Computed properties of Mg3MnSe2Te2 (R3m)

Mg3MnSe2Te2 was built from Cd3ZnSe2Te2 (R3m; itself made from CdTe by substitution) by replacing Cd by Mg, then replacing Zn by Mn.

How was it computed?
Our DFT code relaxed the cell in HSE06, with our DFT code's soft PAW datasets, plane waves to 420 eV, Gaussian smearing of 0.02 eV, and energies, forces and stresses corrected to twice the k-points along each axis by r2SCAN's change. A copy was also relaxed with r2SCAN (our DFT code).

Computing times, on virtual CPUs of a shared AMD EPYC server
Method | k-points | One run
HSE06 (our DFT code) | 4×4×4 | 76 s on 4 CPUs
r2SCAN (our DFT code) | 7×7×7 | 1.8 min on 2 CPUs
rSCAN (VASP) | 7×7×7 | not given
TM (VASP) | 7×7×7 | not given
One run is the wall time to compute the 8-atom cell from scratch, at fixed geometry with those k-points, plus any analysis of its bands, orbitals and charges, which differs between methods. Semilocal runs correct the energies, forces and stresses of HSE06 (our DFT code) for a coarse k-mesh, and a single run's time leaves them out.

Spin-orbit coupling is left out of the properties listed below, though the crystal holds Te. The formation energy's elemental references include antiferromagnetic fcc Mn. The HSE06 k-mesh is coarse, which can put its gap about 0.05 eV off. Bulk Mg3MnSe2Te2 was computed with parallel spins. At its relaxed geometry under PBEsol, the lower of two antiparallel starts ends about 135 meV per magnetic atom lower, so the moment, gap and stability given are not the ground state's.

Where are the atoms?
The crystal is trigonal, R3m (No. 160, hexagonal axes), with a = 4.376 Å, c = 43.011 Å. Its sites are Mn 3a (0, 0, 0.7503); Se 3a (0, 0, 0.5658), 3a (0, 0, 0.3101); Mg 3a (0, 0, 0.9943), 3a (0, 0, 0.5059), 3a (0, 0, 0.2501); Te 3a (0, 0, 0.0593), 3a (0, 0, 0.8143).

What is known of its stability?
At 0 K, HSE06 finds no imaginary vibration at the zone centre.

What does the calculation predict?
Band gap (eV): HSE06 gives 1.69, r2SCAN gives 1.24
Formation energy (eV/atom): HSE06 gives −1.123, r2SCAN gives −1.119
Spin moment per atom (μB): HSE06 gives 0.62, r2SCAN gives 0.62
Volume per atom (Å³): HSE06 gives 29.73, r2SCAN gives 29.53

PBEsol in our DFT code disagrees on the band gap, giving 0.24 eV. TM typically makes a semiconductor's gap 1.0 eV too narrow. TM in the program VASP disagrees on the band gap, giving 0.51 eV.